Relaxed structures: Sc5InAl2

In Sc5InAl2, one Sc atom in 20 (6-fold site) was replaced by Ti or Lu. All runs used one cell of 32 atoms, in which the atoms and the lattice relaxed.

Sc5InAl2 (I4/mcm), relaxed in HSE06:
{"group": "I4/mcm", "cell": {"a": 7.645, "c": 12.132}, "sites": [["Al", "8h", 0.1385, 0.3615, 0], ["In", "4a", 0, 0, 0.25], ["Sc", "4c", 0, 0, 0], ["Sc", "16l", 0.1551, 0.3449, 0.3489]]}

Ti substituting for Sc (6-fold site) in Sc5InAl2 (I4/mcm), 1 in 20, relaxed in r2SCAN:
{"group": "P4/m", "cell": {"a": 7.617, "c": 12.051}, "sites": [["Al", "4j", 0.136, 0.3515, 0], ["Al", "4k", 0.1358, 0.6352, 0.5], ["In", "2g", 0, 0, 0.2438], ["In", "2h", 0.5, 0.5, 0.2499], ["Sc", "1b", 0, 0, 0.5], ["Sc", "1c", 0.5, 0.5, 0], ["Sc", "1d", 0.5, 0.5, 0.5], ["Sc", "8l", 0.1561, 0.6538, 0.1486], ["Sc", "8l", 0.1573, 0.3422, 0.3477], ["Ti", "1a", 0, 0, 0]]}

Ti substituting for Sc (6-fold site) in Sc5InAl2 (I4/mcm), 1 in 20, relaxed in PBEsol:
{"group": "P4/m", "cell": {"a": 7.58, "c": 11.812}, "sites": [["Al", "4j", 0.1387, 0.3472, 0], ["Al", "4k", 0.1393, 0.6383, 0.5], ["In", "2g", 0, 0, 0.2438], ["In", "2h", 0.5, 0.5, 0.25], ["Sc", "1b", 0, 0, 0.5], ["Sc", "1c", 0.5, 0.5, 0], ["Sc", "1d", 0.5, 0.5, 0.5], ["Sc", "8l", 0.1545, 0.6511, 0.1497], ["Sc", "8l", 0.1554, 0.3436, 0.3468], ["Ti", "1a", 0, 0, 0]]}

Ti substituting for Sc (6-fold site) in Sc5InAl2 (I4/mcm), 1 in 20, relaxed in HSE06:
{"group": "P4/m", "cell": {"a": 7.646, "c": 11.965}, "sites": [["Al", "4j", 0.1403, 0.3459, 0], ["Al", "4k", 0.1388, 0.6378, 0.5], ["In", "2g", 0, 0, 0.2434], ["In", "2h", 0.5, 0.5, 0.2499], ["Sc", "1b", 0, 0, 0.5], ["Sc", "1c", 0.5, 0.5, 0], ["Sc", "1d", 0.5, 0.5, 0.5], ["Sc", "8l", 0.1535, 0.6499, 0.1481], ["Sc", "8l", 0.1549, 0.344, 0.3468], ["Ti", "1a", 0, 0, 0]]}

Lu substituting for Sc (6-fold site) in Sc5InAl2 (I4/mcm), 1 in 20, relaxed in r2SCAN:
{"group": "P4/m", "cell": {"a": 7.623, "c": 12.295}, "sites": [["Al", "4j", 0.1347, 0.3707, 0], ["Al", "4k", 0.1343, 0.6342, 0.5], ["In", "2g", 0, 0, 0.2531], ["In", "2h", 0.5, 0.5, 0.2501], ["Lu", "1a", 0, 0, 0], ["Sc", "1b", 0, 0, 0.5], ["Sc", "1c", 0.5, 0.5, 0], ["Sc", "1d", 0.5, 0.5, 0.5], ["Sc", "8l", 0.1582, 0.3417, 0.3502], ["Sc", "8l", 0.1594, 0.6584, 0.1512]]}

Lu substituting for Sc (6-fold site) in Sc5InAl2 (I4/mcm), 1 in 20, relaxed in PBEsol:
{"group": "P4/m", "cell": {"a": 7.599, "c": 11.991}, "sites": [["Al", "4j", 0.1393, 0.3668, 0], ["Al", "4k", 0.139, 0.6392, 0.5], ["In", "2g", 0, 0, 0.2535], ["In", "2h", 0.5, 0.5, 0.25], ["Lu", "1a", 0, 0, 0], ["Sc", "1b", 0, 0, 0.5], ["Sc", "1c", 0.5, 0.5, 0], ["Sc", "1d", 0.5, 0.5, 0.5], ["Sc", "8l", 0.1554, 0.3447, 0.3489], ["Sc", "8l", 0.1568, 0.6561, 0.1525]]}

Lu substituting for Sc (6-fold site) in Sc5InAl2 (I4/mcm), 1 in 20, relaxed in HSE06:
{"group": "P4/m", "cell": {"a": 7.663, "c": 12.184}, "sites": [["Al", "4j", 0.1389, 0.3674, 0], ["Al", "4k", 0.139, 0.6388, 0.5], ["In", "2g", 0, 0, 0.2532], ["In", "2h", 0.5, 0.5, 0.2505], ["Lu", "1a", 0, 0, 0], ["Sc", "1b", 0, 0, 0.5], ["Sc", "1c", 0.5, 0.5, 0], ["Sc", "1d", 0.5, 0.5, 0.5], ["Sc", "8l", 0.1546, 0.3448, 0.3499], ["Sc", "8l", 0.1568, 0.655, 0.152]]}
